Relaxed structures: In3P2As

In In3P2As, every As atom was replaced by N or Sb. Each began in the structure of In3P2As, and the atoms and the lattice relaxed within its symmetry.

In3P2N (I-4m2), relaxed in PBEsol (VASP):
{"group": "I-4m2", "cell": {"a": 3.963, "c": 16.552}, "sites": [["In", "2b", 0, 0, 0.5], ["In", "4e", 0, 0, 0.1855], ["N", "2d", 0, 0.5, 0.75], ["P", "4f", 0, 0.5, 0.0926]]}

In3P2N (I-4m2), relaxed in LDA (ABINIT):
{"group": "I-4m2", "cell": {"a": 3.924, "c": 16.392}, "sites": [["In", "2b", 0, 0, 0.5], ["In", "4e", 0, 0, 0.1857], ["N", "2d", 0, 0.5, 0.75], ["P", "4f", 0, 0.5, 0.0927]]}

In3P2Sb (I-4m2), relaxed in PBEsol (VASP):
{"group": "I-4m2", "cell": {"a": 4.31, "c": 18.243}, "sites": [["In", "2b", 0, 0, 0.5], ["In", "4e", 0, 0, 0.1549], ["P", "4f", 0, 0.5, 0.0773], ["Sb", "2d", 0, 0.5, 0.75]]}

In3P2Sb (I-4m2), relaxed in LDA (ABINIT):
{"group": "I-4m2", "cell": {"a": 4.267, "c": 18.059}, "sites": [["In", "2b", 0, 0, 0.5], ["In", "4e", 0, 0, 0.155], ["P", "4f", 0, 0.5, 0.0774], ["Sb", "2d", 0, 0.5, 0.75]]}

In3P2Sb (I-4m2), held on the lattice of In3P2As, relaxed in PBEsol (VASP):
{"group": "I-4m2", "cell": {"a": 4.209, "c": 17.809}, "sites": [["In", "2b", 0, 0, 0.5], ["In", "4e", 0, 0, 0.1546], ["P", "4f", 0, 0.5, 0.0772], ["Sb", "2d", 0, 0.5, 0.75]]}

In3P2Sb (I-4m2), held on the lattice of In3P2As, relaxed in LDA (ABINIT):
{"group": "I-4m2", "cell": {"a": 4.168, "c": 17.634}, "sites": [["In", "2b", 0, 0, 0.5], ["In", "4e", 0, 0, 0.1547], ["P", "4f", 0, 0.5, 0.0773], ["Sb", "2d", 0, 0.5, 0.75]]}
